Crystal record: Zr3Au5 (P4/mmm)

This crystal was derived from Ti3Au5 (P4/mmm) by replacing Ti by Hf, then replacing Hf by Zr.

Method
Structure relaxed by r2SCAN in the program VASP. Also run on that structure: MN15-L (VASP). Relaxed separately: PBEsol (VASP) and the machine-learned potential PET-OMat-S.

Computing times, on virtual CPUs of a shared Intel Xeon server
Method | k-points | One run
r2SCAN (VASP) | 11×11×3 | not given
r2SCAN (GPAW) | 11×11×3 | 1.8 min on 6 CPUs
PBEsol (VASP) | 11×11×3 | not given
MS2 (GPAW) | 11×11×3 | 3.5 min on 4 CPUs
MN15-L (VASP) | 11×11×3 | not given
PET-OMat-S | n/a | under 1 s on 1 CPU
One run is the wall time to compute the 8-atom cell from scratch, at fixed geometry with those k-points, plus any analysis of its bands, orbitals and charges, which differs between methods.

MN15-L is a nonseparable meta-GGA of the Minnesota family, fitted mostly to molecules. The density of states is a broadened average over interpolated bands, and can be 20% or more from the value at the Fermi level itself.

Structure
data_Zr3Au5
_symmetry_space_group_name_H-M 'P4/mmm'
_symmetry_Int_Tables_number 123
_cell_length_a 3.555
_cell_length_b 3.555
_cell_length_c 12.076
_cell_angle_alpha 90
_cell_angle_beta 90
_cell_angle_gamma 90
loop_
_atom_site_label
_atom_site_fract_x
_atom_site_fract_y
_atom_site_fract_z
Zr1 0 0 0
Zr2 0.5 0.5 0.3646
Au1 0 0 0.5
Au2 0 0 0.2446
Au3 0.5 0.5 0.1214

Properties
Property | Method and value
Formation energy (eV/atom) | r2SCAN gives −0.619, PBEsol gives −0.612, PET-OMat-S gives −0.582
Volume per atom (Å³) | r2SCAN gives 19.07, PBEsol gives 18.56, PET-OMat-S gives 19.39
Bulk modulus (GPa) | PET-OMat-S gives 136
Density of states at E_F (states/eV per atom) | r2SCAN gives 0.61, PBEsol gives 0.65, MN15-L gives 0.73

It has no band gap in r2SCAN, and the states at the Fermi level are mainly Zr d.

Stability
At 0 K, PET-OMat-S finds it unstable, with imaginary vibration in a supercell of 32 atoms (down to 34i cm⁻¹).